Relaxed structures: NbCoAl

Films of NbCoAl with (100) faces were cut to different thicknesses. Each has the bulk's composition, and bare surfaces. Indices refer to the conventional cell of the ordered crystal (Pnma). The in-plane lattice was held at the bulk's, and all atoms relaxed.

NbCoAl (Pnma), relaxed in PBEsol:
{"group": "Pnma", "cell": {"a": 6.03, "b": 3.87, "c": 7.276}, "sites": [["Al", "4c", 0.1421, 0.25, 0.4342], ["Co", "4c", 0.2326, 0.25, 0.1088], ["Nb", "4c", 0.0191, 0.25, 0.8268]]}

NbCoAl (Pnma), relaxed in r2SCAN+rVV10:
{"group": "Pnma", "cell": {"a": 6.107, "b": 3.863, "c": 7.24}, "sites": [["Al", "4c", 0.1412, 0.25, 0.4335], ["Co", "4c", 0.236, 0.25, 0.1066], ["Nb", "4c", 0.0191, 0.25, 0.8262]]}

The (100) surface of NbCoAl (Pnma), 6.0 Å film, relaxed in r2SCAN:
12
Lattice="3.8737 0 0 0 7.2468 0 0 0 18.8218" pbc="T T F"
Co 2.905 4.411 6.626
Al 2.905 6.806 7.034
Nb 2.905 2.369 7.897
Nb 0.968 4.851 8.017
Al 0.968 0.464 8.696
Co 0.968 2.839 9.312
Co 2.905 6.462 9.509
Al 2.905 4.087 10.126
Nb 2.905 1.228 10.805
Nb 0.968 5.992 10.925
Al 0.968 3.183 11.788
Co 0.968 0.787 12.195

The (100) surface of NbCoAl (Pnma), 6.0 Å film, relaxed in PBEsol:
12
Lattice="3.8694 0 0 0 7.2759 0 0 0 18.8218" pbc="T T F"
Co 2.902 4.431 6.694
Al 2.902 6.827 7.026
Nb 2.902 2.375 7.93
Nb 0.967 4.871 8.056
Al 0.967 0.475 8.693
Co 0.967 2.849 9.329
Co 2.902 6.487 9.493
Al 2.902 4.113 10.128
Nb 2.902 1.233 10.766
Nb 0.967 6.013 10.892
Al 0.967 3.189 11.796
Co 0.967 0.793 12.128

The (100) surface of NbCoAl (Pnma), 6.0 Å film, relaxed in r2SCAN+rVV10:
12
Lattice="3.8628 0 0 0 7.239 0 0 0 18.8218" pbc="T T F"
Co 2.897 4.403 6.63
Al 2.897 6.801 7.024
Nb 2.897 2.367 7.899
Nb 0.966 4.847 8.023
Al 0.966 0.464 8.693
Co 0.966 2.835 9.319
Co 2.897 6.454 9.503
Al 2.897 4.083 10.129
Nb 2.897 1.228 10.799
Nb 0.966 5.987 10.923
Al 0.966 3.181 11.797
Co 0.966 0.784 12.192

The (100) surface of NbCoAl (Pnma), 9.0 Å film, relaxed in r2SCAN:
18
Lattice="3.8737 0 0 0 7.2468 0 0 0 21.8376" pbc="T T F"
Co 2.905 4.312 6.58
Al 2.905 6.709 7.075
Nb 2.905 2.268 7.882
Nb 0.968 4.749 7.981
Al 0.968 0.392 8.726
Co 0.968 2.781 9.288
Co 2.905 6.439 9.52
Al 2.905 4.09 10.066
Nb 2.905 1.264 10.803
Nb 0.968 5.982 11.035
Al 0.968 3.157 11.771
Co 0.968 0.808 12.318
Co 2.905 4.466 12.55
Al 2.905 6.855 13.112
Nb 2.905 2.498 13.857
Nb 0.968 4.979 13.956
Al 0.968 0.538 14.763
Co 0.968 2.935 15.257

The (100) surface of NbCoAl (Pnma), 9.0 Å film, relaxed in PBEsol:
18
Lattice="3.8694 0 0 0 7.2759 0 0 0 21.8376" pbc="T T F"
Co 2.902 4.317 6.657
Al 2.902 6.714 7.103
Nb 2.902 2.266 7.917
Nb 0.967 4.756 8.028
Al 0.967 0.385 8.75
Co 0.967 2.771 9.308
Co 2.902 6.449 9.549
Al 2.902 4.103 10.067
Nb 2.902 1.268 10.798
Nb 0.967 6.008 11.039
Al 0.967 3.173 11.771
Co 0.967 0.826 12.289
Co 2.902 4.505 12.53
Al 2.902 6.89 13.087
Nb 2.902 2.52 13.81
Nb 0.967 5.01 13.92
Al 0.967 0.562 14.734
Co 0.967 2.959 15.181

The (100) surface of NbCoAl (Pnma), 9.0 Å film, relaxed in r2SCAN+rVV10:
18
Lattice="3.8628 0 0 0 7.239 0 0 0 21.8376" pbc="T T F"
Co 2.897 4.309 6.585
Al 2.897 6.707 7.072
Nb 2.897 2.27 7.882
Nb 0.966 4.748 7.989
Al 0.966 0.393 8.73
Co 0.966 2.776 9.293
Co 2.897 6.431 9.519
Al 2.897 4.086 10.068
Nb 2.897 1.264 10.803
Nb 0.966 5.975 11.034
Al 0.966 3.153 11.77
Co 0.966 0.808 12.318
Co 2.897 4.463 12.544
Al 2.897 6.846 13.108
Nb 2.897 2.491 13.848
Nb 0.966 4.969 13.955
Al 0.966 0.532 14.766
Co 0.966 2.93 15.252

The (100) surface of NbCoAl (Pnma), 12.1 Å film, relaxed in r2SCAN:
24
Lattice="3.8737 0 0 0 7.2468 0 0 0 24.8533" pbc="T T F"
Co 2.905 4.387 6.564
Al 2.905 6.79 7.027
Nb 2.905 2.339 7.855
Nb 0.968 4.816 7.96
Al 0.968 0.455 8.706
Co 0.968 2.843 9.274
Co 2.905 6.484 9.465
Al 2.905 4.122 10.071
Nb 2.905 1.286 10.787
Nb 0.968 6.005 10.992
Al 0.968 3.158 11.785
Co 0.968 0.795 12.315
Co 2.905 4.418 12.538
Al 2.905 6.782 13.068
Nb 2.905 2.382 13.862
Nb 0.968 4.91 14.066
Al 0.968 0.499 14.783
Co 0.968 2.861 15.388
Co 2.905 6.466 15.579
Al 2.905 4.079 16.147
Nb 2.905 1.193 16.894
Nb 0.968 5.962 16.998
Al 0.968 3.166 17.826
Co 0.968 0.763 18.289

The (100) surface of NbCoAl (Pnma), 12.1 Å film, relaxed in PBEsol:
24
Lattice="3.8694 0 0 0 7.2759 0 0 0 24.8533" pbc="T T F"
Co 2.902 4.399 6.66
Al 2.902 6.802 7.072
Nb 2.902 2.346 7.914
Nb 0.967 4.829 8.029
Al 0.967 0.458 8.746
Co 0.967 2.843 9.319
Co 2.902 6.502 9.511
Al 2.902 4.143 10.098
Nb 2.902 1.297 10.798
Nb 0.967 6.037 11.006
Al 0.967 3.18 11.808
Co 0.967 0.819 12.298
Co 2.902 4.457 12.555
Al 2.902 6.818 13.045
Nb 2.902 2.399 13.847
Nb 0.967 4.935 14.055
Al 0.967 0.505 14.755
Co 0.967 2.864 15.342
Co 2.902 6.481 15.535
Al 2.902 4.096 16.108
Nb 2.902 1.191 16.825
Nb 0.967 5.984 16.939
Al 0.967 3.164 17.782
Co 0.967 0.761 18.193

The (100) surface of NbCoAl (Pnma), 12.1 Å film, relaxed in r2SCAN+rVV10:
24
Lattice="3.8628 0 0 0 7.239 0 0 0 24.8533" pbc="T T F"
Co 2.897 4.382 6.574
Al 2.897 6.785 7.027
Nb 2.897 2.339 7.861
Nb 0.966 4.814 7.973
Al 0.966 0.456 8.713
Co 0.966 2.838 9.285
Co 2.897 6.474 9.468
Al 2.897 4.116 10.076
Nb 2.897 1.286 10.788
Nb 0.966 5.996 10.995
Al 0.966 3.154 11.788
Co 0.966 0.794 12.317
Co 2.897 4.414 12.537
Al 2.897 6.773 13.065
Nb 2.897 2.376 13.858
Nb 0.966 4.905 14.065
Al 0.966 0.497 14.777
Co 0.966 2.855 15.386
Co 2.897 6.457 15.569
Al 2.897 4.075 16.14
Nb 2.897 1.194 16.88
Nb 0.966 5.958 16.992
Al 0.966 3.166 17.826
Co 0.966 0.763 18.279
